Relaxed structures: RuNi2Cd

In RuNi2Cd, every Cd atom was replaced by Ga, Ge or Pb. Each began in the structure of RuNi2Cd, and the atoms and the lattice relaxed within its symmetry.

RuNi2Cd (Fm-3m), spin-polarized, unstable to distortion according to a learned potential, relaxed in MS2 (VASP):
{"group": "Fm-3m", "cell": {"a": 5.964}, "sites": [["Cd", "4a", 0, 0, 0], ["Ni", "8c", 0.25, 0.25, 0.25], ["Ru", "4b", 0, 0, 0.5]]}

RuNi2Cd (Fm-3m), spin-polarized, unstable to distortion according to a learned potential, relaxed in vdW-DF (SIESTA):
{"group": "Fm-3m", "cell": {"a": 6.135}, "sites": [["Cd", "4a", 0, 0, 0], ["Ni", "8c", 0.25, 0.25, 0.25], ["Ru", "4b", 0, 0, 0.5]]}

RuNi2Ga (Fm-3m), spin-polarized, unstable to distortion according to a learned potential, relaxed in PBEsol (VASP) (doubtful):
{"group": "Fm-3m", "cell": {"a": 5.776}, "sites": [["Ga", "4a", 0, 0, 0], ["Ni", "8c", 0.25, 0.25, 0.25], ["Ru", "4b", 0, 0, 0.5]]}

RuNi2Ga (Fm-3m), spin-polarized, unstable to distortion according to a learned potential, relaxed in MS2 (VASP) (doubtful):
{"group": "Fm-3m", "cell": {"a": 5.776}, "sites": [["Ga", "4a", 0, 0, 0], ["Ni", "8c", 0.25, 0.25, 0.25], ["Ru", "4b", 0, 0, 0.5]]}

RuNi2Ga (Fm-3m), spin-polarized, unstable to distortion according to a learned potential, relaxed in vdW-DF (SIESTA):
{"group": "Fm-3m", "cell": {"a": 5.953}, "sites": [["Ga", "4a", 0, 0, 0], ["Ni", "8c", 0.25, 0.25, 0.25], ["Ru", "4b", 0, 0, 0.5]]}

RuNi2Ge (Fm-3m), unstable to distortion according to a learned potential, relaxed in MS2 (VASP):
{"group": "Fm-3m", "cell": {"a": 5.762}, "sites": [["Ge", "4a", 0, 0, 0], ["Ni", "8c", 0.25, 0.25, 0.25], ["Ru", "4b", 0, 0, 0.5]]}

RuNi2Ge (Fm-3m), unstable to distortion according to a learned potential, relaxed in vdW-DF (SIESTA):
{"group": "Fm-3m", "cell": {"a": 5.942}, "sites": [["Ge", "4a", 0, 0, 0], ["Ni", "8c", 0.25, 0.25, 0.25], ["Ru", "4b", 0, 0, 0.5]]}

RuNi2Pb (Fm-3m), unstable to distortion according to a learned potential, relaxed in PBE (GPAW):
{"group": "Fm-3m", "cell": {"a": 6.153}, "sites": [["Ni", "8c", 0.25, 0.25, 0.25], ["Pb", "4a", 0, 0, 0], ["Ru", "4b", 0, 0, 0.5]]}

RuNi2Pb (Fm-3m), unstable to distortion according to a learned potential, relaxed in MS2 (VASP):
{"group": "Fm-3m", "cell": {"a": 6.041}, "sites": [["Ni", "8c", 0.25, 0.25, 0.25], ["Pb", "4a", 0, 0, 0], ["Ru", "4b", 0, 0, 0.5]]}

RuNi2Pb (Fm-3m), unstable to distortion according to a learned potential, relaxed in vdW-DF (SIESTA):
{"group": "Fm-3m", "cell": {"a": 6.256}, "sites": [["Ni", "8c", 0.25, 0.25, 0.25], ["Pb", "4a", 0, 0, 0], ["Ru", "4b", 0, 0, 0.5]]}

RuNi2Ge (Fm-3m), held on the lattice of RuNi2Cd, spin-polarized, relaxed in PBEsol (VASP):
{"group": "Fm-3m", "cell": {"a": 5.967}, "sites": [["Ge", "4a", 0, 0, 0], ["Ni", "8c", 0.25, 0.25, 0.25], ["Ru", "4b", 0, 0, 0.5]]}

RuNi2Ge (Fm-3m), held on the lattice of RuNi2Cd, spin-polarized, relaxed in PBE (GPAW) (doubtful):
{"group": "Fm-3m", "cell": {"a": 6.055}, "sites": [["Ge", "4a", 0, 0, 0], ["Ni", "8c", 0.25, 0.25, 0.25], ["Ru", "4b", 0, 0, 0.5]]}

RuNi2Ge (Fm-3m), held on the lattice of RuNi2Cd, spin-polarized, relaxed in MS2 (VASP) (doubtful):
{"group": "Fm-3m", "cell": {"a": 5.964}, "sites": [["Ge", "4a", 0, 0, 0], ["Ni", "8c", 0.25, 0.25, 0.25], ["Ru", "4b", 0, 0, 0.5]]}

RuNi2Ge (Fm-3m), held on the lattice of RuNi2Cd, spin-polarized, relaxed in vdW-DF (SIESTA) (doubtful):
{"group": "Fm-3m", "cell": {"a": 6.135}, "sites": [["Ge", "4a", 0, 0, 0], ["Ni", "8c", 0.25, 0.25, 0.25], ["Ru", "4b", 0, 0, 0.5]]}
